GdCo2SiC (Cmcm)

The starting structure is that of DyRu2SiC (Cmcm), with Dy replaced by Gd, and Ru replaced by Co.

VASP relaxed the atoms and the lattice in PBE+U, with PBE PAW potentials (C, Si, Co, Gd), a 520 eV cutoff, Gaussian smearing of 0.1 eV, U = 6 eV on Gd f and 5×4×4 k-points along the computed cell's own vectors. The spins are collinear and spin–orbit coupling is left out, so no moment has an orbital part. An atom's moment is the part within a sphere round it, so the atoms' moments needn't add up to the cell's. In a test, a search of spin orders like the one below ended with antiparallel spins for three in four known antiferromagnets, and with parallel ones for seven in eight ferromagnets.

Computing times, on virtual CPUs of a shared Intel Xeon server
Method | k-points | Work | Runs | Total CPU time
PBE+U (VASP) | 5×4×4 | 1 cell of 20 atoms, relaxed | 8 | 25 h
A total includes any relaxation, mostly from another method's geometry, and further runs for band edges, spin states, other properties or references, whose cells and meshes can differ.

The PBE+U formation energy is against the pure elements, each relaxed by the same method, and has no fitted corrections. In a test on known compounds, such values lay typically 0.05 eV per atom from measured enthalpies, and over 0.18 in one case of ten. It doesn't show whether the crystal is stable against other compounds.

The crystal is orthorhombic (Cmcm). Its 20-atom cell in JSON:
{"lattice_angstrom": [[-1.8825, 5.2522, 0.0], [0.0, 0.0, -6.7428], [-7.5301, 0.0, 0.0]], "species": ["C", "C", "C", "C", "Si", "Si", "Si", "Si", "Co", "Co", "Co", "Co", "Co", "Co", "Co", "Co", "Gd", "Gd", "Gd", "Gd"], "fractional": [[0.0, 0.5, 0.75], [0.0, 0.0, 0.75], [0.0, 0.5, 0.25], [0.0, 0.0, 0.25], [0.4541, 0.25, 0.8865], [0.5459, 0.75, 0.6135], [0.4541, 0.25, 0.3865], [0.5459, 0.75, 0.1135], [0.6725, 0.5569, 0.8319], [0.6725, 0.9431, 0.8319], [0.3275, 0.4431, 0.6681], [0.3275, 0.0569, 0.6681], [0.6725, 0.5569, 0.3319], [0.6725, 0.9431, 0.3319], [0.3275, 0.4431, 0.1681], [0.3275, 0.0569, 0.1681], [0.1053, 0.75, 0.9737], [0.8947, 0.25, 0.5263], [0.1053, 0.75, 0.4737], [0.8947, 0.25, 0.0263]]}

Spin moments in μB, in the same order of atoms:
PBE+U: 0.00 0.00 0.00 0.00 0.00 0.00 0.00 0.00 −0.02 −0.02 −0.02 −0.02 0.02 0.02 0.02 0.02 6.88 6.88 −6.88 −6.88

Net spin moment of the 20-atom cell: PBE+U gives 0.00 μB
Formation energy: PBE+U gives −0.545 eV/atom
Volume: PBE+U gives 13.33 Å³ per atom

In PBE+U the state given has antiparallel spins that cancel, and no gap or one of under 0.1 eV. Its spins started with sizes of 7 μB on Gd. The cell was doubled to hold this order. The crystal was first relaxed from a start with the spin of Gd opposed to those of the 3d metals, and two other patterns of signs were then tried at that geometry. The lower lay 2 meV per atom of Gd below the first state, so it was relaxed in its turn and is the one given. The first had parallel spins, with a net moment of 28.12 μB for this cell. So small a difference leaves the true order open. The relaxation kept the symmetry of the atoms and their starting spins. Any distortions of under 0.02 Å were then averaged out.